Relaxed structures: SnPtSe4

In SnPtSe4, one Se atom in 16 (next to 1 Pt and 2 Sn) was replaced by As, Sb or Bi. All runs used one cell of 24 atoms, in which the atoms and the lattice relaxed.

SnPtSe4 (P2/m), relaxed in rev-vdW-DF2 (VASP):
{"group": "P2/m", "cell": {"a": 5.518, "b": 3.835, "c": 6.615, "beta": 90.94}, "sites": [["Pt", "1a", 0, 0, 0], ["Se", "2m", 0.2745, 0, 0.3145], ["Se", "2n", 0.2488, 0.5, 0.8573], ["Sn", "1f", 0, 0.5, 0.5]]}

As substituting for Se (next to 1 Pt and 2 Sn) in SnPtSe4 (P2/m), 1 in 16, relaxed in rev-vdW-DF2 (VASP):
24
Lattice="-5.298 0 -6.6803 5.289 0 -6.6752 5.2935 -7.7244 0.0025" pbc="T T T"
Se 3.931 -5.797 -12.375
Se 1.456 -3.898 -11.272
Se 1.558 0 -11.227
Sn 5.324 -5.805 -10.022
Sn 0.031 -1.92 -10.025
Se -1.468 0 -8.762
Se 3.803 -3.915 -8.74
Se 1.332 -5.81 -7.657
Se 6.694 -5.81 -7.658
Se 1.4 -1.915 -7.661
Pt 0.007 -3.86 -6.681
Pt 5.301 -3.865 -6.679
Pt 0.024 0 -6.695
Pt 5.268 0 -6.683
Se 3.939 -5.792 -5.746
Se -1.355 -1.932 -5.749
Se 3.936 -1.927 -5.697
Se 1.46 -3.827 -4.595
Se 1.497 0 -4.615
Sn 5.199 -5.836 -3.324
Sn -0.094 -1.889 -3.326
Se 3.808 -3.81 -2.062
As -1.561 0 -2.011
Se 1.336 -1.914 -0.979

Sb substituting for Se (next to 1 Pt and 2 Sn) in SnPtSe4 (P2/m), 1 in 16, relaxed in rev-vdW-DF2 (VASP):
24
Lattice="-5.3145 0 -6.6689 5.3916 0 -6.7341 5.353 -7.743 -0.0326" pbc="T T T"
Se 4.064 -5.828 -12.434
Se 1.55 -3.862 -11.323
Se 1.682 0 -11.175
Sn 5.43 -5.822 -10.07
Sn 0.077 -1.921 -10.038
Se 3.924 -3.925 -8.809
Se -1.413 0 -8.782
Sb 3.624 0 -8.84
Se 1.359 -5.858 -7.672
Se 6.812 -5.814 -7.708
Se 1.459 -1.929 -7.675
Pt 0.048 -3.895 -6.708
Pt 5.401 -3.848 -6.741
Pt 0.085 0 -6.717
Pt 5.346 0 -6.713
Se 4.058 -5.796 -5.83
Se -1.295 -1.947 -5.798
Se 4.025 -1.915 -5.732
Se 1.512 -3.881 -4.621
Se 1.554 0 -4.627
Sn 5.346 -5.79 -3.419
Sn -0.007 -1.953 -3.386
Se 3.886 -3.818 -2.107
Se 1.321 -1.885 -0.971

Bi substituting for Se (next to 1 Pt and 2 Sn) in SnPtSe4 (P2/m), 1 in 16, relaxed in rev-vdW-DF2 (VASP):
24
Lattice="-5.3859 0 -6.6682 5.4835 0 -6.75 5.4347 -7.7302 -0.0409" pbc="T T T"
Pt 0.081 0 -13.377
Se 4.164 -5.83 -12.46
Se 1.578 -3.841 -11.338
Se 1.692 0 -11.17
Sn 5.507 -5.808 -10.08
Sn 0.072 -1.922 -10.039
Bi 3.634 0 -8.877
Se 4.014 -3.899 -8.827
Se -1.418 0 -8.783
Se 1.387 -5.851 -7.678
Se 6.894 -5.791 -7.717
Se 1.459 -1.939 -7.676
Pt 5.488 -3.83 -6.759
Pt 0.054 -3.9 -6.718
Pt 0.088 0 -6.723
Se 4.146 -5.78 -5.844
Se -1.289 -1.95 -5.803
Se 4.115 -1.9 -5.751
Se 1.588 0 -4.651
Se 1.529 -3.889 -4.628
Sn 5.481 -5.775 -3.45
Sn 0.046 -1.956 -3.409
Se 3.965 -3.831 -2.118
Se 1.338 -1.879 -0.969
